Magnetic moments of GdMnIn4 (Cmcm)

The starting structure is that of EuIrIn4 (Cmcm), with Eu replaced by Gd, and Ir replaced by Mn.

VASP relaxed the atoms and the lattice in PBE+U, with PBE PAW potentials (Mn_pv, In_d, Gd), a 520 eV cutoff, Gaussian smearing of 0.1 eV, U = 6 eV on Gd f and 6×4×6 k-points along the computed cell's own vectors. The spins are collinear and spin–orbit coupling is left out, so no moment has an orbital part. An atom's moment is the part within a sphere round it, so the atoms' moments needn't add up to the cell's. In a test, such moments on V to Ni lay typically 0.2 to 0.4 μB from measured ordered moments. In a test, a search of spin orders like the one below ended with antiparallel spins for three in four known antiferromagnets, and with parallel ones for seven in eight ferromagnets.

Computing times, on virtual CPUs of a shared server
Method | k-points | Work | Runs | Total CPU time
PBE+U (VASP) | 6×4×6 | 1 cell of 12 atoms, relaxed | 7 | 31 h
A total includes any relaxation, mostly from another method's geometry, and further runs for band edges, spin states, other properties or references, whose cells and meshes can differ.

The PBE+U formation energy is against the pure elements, each relaxed by the same method, and has no fitted corrections. In a test on known compounds, such values lay typically 0.05 eV per atom from measured enthalpies, and over 0.18 in one case of ten. It doesn't show whether the crystal is stable against other compounds.

The crystal is orthorhombic, Cmcm (No. 63), with a = 4.575 Å, b = 17.086 Å, c = 7.332 Å. These and the sites are of the conventional cell, and the computed one has 12 atoms.

Element | Site | Position | Spin moment in PBE+U (μB)
Mn | 4c | 0, 0.2253, 1/4 | −3.28
In | 8f | 0, 0.6805, 0.0462 | 0.04
In | 4c | 0, 0.0663, 1/4 | 0.03
In | 4b | 0, 1/2, 0 | −0.01
Gd | 4c | 0, 0.1261, 3/4 | 7.01

Net spin moment of the 12-atom cell: PBE+U gives 8.29 μB
Formation energy: PBE+U gives −0.143 eV/atom
Volume: PBE+U gives 23.88 Å³ per atom

In PBE+U the state given has antiparallel spins that don't cancel, and no gap or one of under 0.1 eV. Its spins started with sizes of 4 μB on Mn and 7 μB on Gd. The crystal was first relaxed from a start with the spin of Gd opposed to those of the 3d metals, and two other patterns of signs were then tried at that geometry. The first state is the one given. The nearest other had antiparallel spins that cancel, and lay 2 meV per atom of Gd or Mn above it. So small a difference leaves the true order open. The relaxation kept the symmetry of the atoms and their starting spins. Any distortions of under 0.02 Å were then averaged out.